Relaxed structures: GeSiS2Se2

In GeSiS2Se2, one Se atom in 12 was replaced by Br or Te. All runs used one cell of 36 atoms, in which the atoms and the lattice relaxed.

GeSiS2Se2 (P1), relaxed in PBE (GPAW):
36
Lattice="-8.3849 4.5892 4.3332 -4.3206 -4.5893 8.4097 4.0649 9.1791 4.0771" pbc="T T T"
S 0.087 1.103 1.871
Se 2.074 8.065 4.128
Se -2.245 -1.116 4.197
Si -4.235 0.037 4.248
Se -2.076 3.475 4.213
Si -0.085 4.627 4.162
Se -6.395 3.474 4.283
S 0.002 5.693 6.033
S -4.148 1.103 6.119
Ge 1.947 6.871 6.201
Ge -2.203 2.281 6.286
Ge -6.352 6.87 6.372
S -4.407 5.693 6.539
S -0.257 10.282 6.454
Si -4.321 -4.552 8.41
Se -6.48 -1.116 8.445
Se -2.33 3.474 8.36
Si -4.32 4.627 8.41
Se -6.48 8.063 8.445
Se -2.161 8.065 8.375
Si -8.47 0.037 8.495
Se -6.311 3.475 8.461
S -4.233 5.693 10.281
S -8.383 1.103 10.366
Ge -2.288 6.871 10.448
Ge -6.438 2.281 10.534
S -0.342 5.693 10.616
S -4.492 1.103 10.701
S -4.492 10.282 10.701
S -8.642 5.693 10.786
Se -6.565 3.474 12.607
Se -6.396 8.065 12.623
Se -10.546 3.475 12.708
Si -8.555 4.627 12.658
S -8.468 5.693 14.529
Ge -6.523 6.871 14.696

Br substituting for Se in GeSiS2Se2 (P1), 1 in 12, spin-polarized, relaxed in PBE (GPAW):
36
Lattice="-8.4327 4.5348 4.4412 -4.4558 -4.7214 8.6005 4.0951 9.2427 4.0114" pbc="T T T"
S 0.139 1.136 1.872
Si 0.084 4.793 3.949
Br -1.817 3.53 3.952
Se 2.095 8.157 4.15
Se -2.376 -1.223 4.313
Se -6.445 3.425 4.382
S 0.001 5.72 5.888
Ge 1.925 6.923 6.206
S -4.391 0.837 6.331
Ge -6.32 6.811 6.42
Ge -2.461 2.152 6.513
S -0.277 10.284 6.59
S -4.434 5.555 6.686
Se -2.252 7.91 8.412
Si -0.305 9.138 8.426
Se -6.436 8.089 8.453
Si -4.453 -4.673 8.62
Se -6.604 -1.214 8.607
Se -2.508 3.332 8.64
Se -6.484 3.485 8.639
Si -4.443 4.552 8.602
Si -8.605 -0.082 8.709
S -4.386 5.706 10.422
Ge -2.404 6.818 10.549
S -8.466 1.012 10.56
S -4.508 1.197 10.741
Ge -6.546 2.245 10.682
S -0.472 5.612 10.749
S -4.603 10.217 10.839
S -8.858 5.542 11.048
Se -6.655 3.349 12.807
Se -6.493 7.979 12.833
Se -10.623 3.258 12.947
Si -8.663 4.479 12.881
S -8.579 5.56 14.75
Ge -6.653 6.768 14.912

Te substituting for Se in GeSiS2Se2 (P1), 1 in 12, relaxed in PBE (GPAW):
36
Lattice="-8.4195 4.563 4.3624 -4.3785 -4.651 8.4806 4.1038 9.2141 4.056" pbc="T T T"
S 0.121 1.122 1.873
Te -2.211 3.47 4.106
Si -0.025 4.703 4.104
Se 2.128 8.11 4.145
Se -2.278 -1.145 4.244
Si -4.295 -0.034 4.314
Se -6.417 3.443 4.308
S 0.036 5.736 5.995
S -4.215 0.991 6.205
Ge 1.981 6.902 6.213
Ge -2.28 2.205 6.356
Ge -6.348 6.861 6.394
S -0.278 10.245 6.49
S -4.418 5.662 6.585
Se -2.393 3.405 8.433
Se -2.169 8.007 8.406
Se -6.461 8.097 8.442
Si -4.361 -4.608 8.491
Se -6.541 -1.176 8.508
Se -6.371 3.487 8.514
Si -4.356 4.599 8.461
Si -8.53 -0.021 8.559
S -4.262 5.673 10.329
S -8.418 1.083 10.408
Ge -2.308 6.835 10.493
Ge -6.469 2.273 10.574
S -4.496 1.137 10.719
S -0.361 5.658 10.668
S -4.512 10.252 10.74
S -8.728 5.624 10.877
Se -6.606 3.423 12.673
Si -8.606 4.559 12.74
Se -6.416 8.028 12.697
Se -10.584 3.383 12.793
S -8.522 5.642 14.604
Ge -6.575 6.816 14.768
